Crystal record: NiP2GeSe6 (C2)

This crystal was modelled from NiP2SnSe6 (C2; itself made from MnPS3 by substitution) by replacing Sn by Ge.

How was it computed?
VASP relaxed the cell in rev-vdW-DF2, with PBE PAW potentials (P, Ni, Ge_d, Se), a 500 eV cutoff, Gaussian smearing of 0.1 eV. That geometry also served for r2SCAN+rVV10 (VASP).

Computing times, on virtual CPUs of a shared server
Method | k-points | One run
rev-vdW-DF2 (VASP) | 5×5×5 | 3.4 min on 8 CPUs
r2SCAN+rVV10 (VASP) | 5×5×5 | 10 min on 16 CPUs
HSE06 (VASP) | 3×3×3 | 8 min on 16 CPUs
One run is the wall time to compute the 10-atom cell from scratch, at fixed geometry with those k-points, plus any analysis of its bands, orbitals and charges, which differs between methods.

The formation energy's elemental references include orthorhombic P. The spins were started parallel, and another order may lie lower.

Where are the atoms?
Monoclinic, C2 (No. 5), with a = 6.348 Å, b = 11.033 Å, c = 6.911 Å, β = 107.0°
P 4c (0.054, 0.0005, 0.168)
Ni 2a (0, 0.3333, 0)
Se 4c (0.222, 0.3393, 0.748), 4c (0.241, 0.4811, 0.254), 4c (0.223, 0.1788, 0.257)
Ge 2a (0, 0.6674, 0)

Ni has 6 Se at 2.54 to 2.57 Å; Ge has 6 Se at 2.82 to 2.84 Å.

What does the calculation predict?
Property | Method and value
Band gap (eV) | rev-vdW-DF2 gives 0.00, r2SCAN+rVV10 gives 0.47
Formation energy (eV/atom) | rev-vdW-DF2 gives −0.113
Spin moment per atom (μB) | rev-vdW-DF2 gives 0.19, r2SCAN+rVV10 gives 0.20
Volume per atom (Å³) | rev-vdW-DF2 gives 23.15

It has no band gap in rev-vdW-DF2.